Mn5SbO8 (R-3m)

The starting structure is that of Co5SbO8 (R-3m), with Co replaced by Mn.

VASP relaxed the atoms and the lattice in PBE+U, with PBE PAW potentials (O, Mn_pv, Sb), a 520 eV cutoff, Gaussian smearing of 0.05 eV, U = 3.9 eV on Mn d and 5×5×5 k-points along the computed cell's own vectors. r2SCAN was run once at that geometry, with no U, from the same starting spins. The spins are collinear and spin–orbit coupling is left out, so no moment has an orbital part. An atom's moment is the part within a sphere round it, so the atoms' moments needn't add up to the cell's. In a test, such moments on V to Ni lay typically 0.2 to 0.4 μB from measured ordered moments. In a test, a search of spin orders like the one below ended with antiparallel spins for three in four known antiferromagnets, and with parallel ones for seven in eight ferromagnets.

Computing times, on virtual CPUs of a shared Intel Xeon server
Method | k-points | Work | Runs | Total CPU time
PBE+U (VASP) | 5×5×5 | 1 cell of 14 atoms, relaxed | 8 | 2 h
r2SCAN (VASP) | 5×5×5 | 1 cell of 14 atoms, fixed geometry | 1 | 16 min
A total includes any relaxation, mostly from another method's geometry, and further runs for band edges, spin states, other properties or references, whose cells and meshes can differ.

In a metal, r2SCAN tends to overstate moments. The PBE+U formation energy is against the pure elements, each relaxed by the same method but with no U on Mn. It includes the fitted corrections of Wang et al. (2021) that the Materials Project uses: −0.687 eV for each O and −1.668 eV for each Mn. In a test on known compounds, such values lay typically 0.05 eV per atom from measured enthalpies, and over 0.18 in one case of ten. It doesn't show whether the crystal is stable against other compounds.

Property | Method and value
Net spin moment of the 14-atom cell | PBE+U gives 4.00 μB, r2SCAN gives 4.00 μB
Formation energy | PBE+U gives −2.024 eV/atom
Volume | PBE+U gives 12.63 Å³ per atom

In PBE+U the state given has antiparallel spins that don't cancel, and no gap or one of under 0.1 eV. Its spins started with sizes of 5 μB on Mn. The crystal was first relaxed from a start with parallel spins, and two other patterns of signs were then tried at that geometry. The lower lay 21 meV per atom of Mn below the first state, so it was relaxed in its turn and is the one given. The first had parallel spins, with a net moment of 24.00 μB for this cell. An order that wasn't tried may lie lower. The relaxation kept the symmetry of the atoms and their starting spins. Any distortions of under 0.02 Å were then averaged out.

The crystal is trigonal, R-3m (No. 166, hexagonal axes), with a = 6.235 Å, c = 15.753 Å. These and the sites are of the conventional cell, and the computed one has 14 atoms.

Element | Site | Position | Spin moment in PBE+U (μB) | Spin moment in r2SCAN (μB)
O | 18h | 0.1505, 0.3010, 0.0775 | 0.01 | 0.02
O | 6c | 0, 0, 0.2299 | −0.08 | −0.03
Mn | 6c | 0, 0, 0.3620 | −4.57 | −4.46
Mn | 9d | 0, 1/2, 1/2 | 4.42 | 4.28
Sb | 3a | 0, 0, 0 | −0.01 | −0.01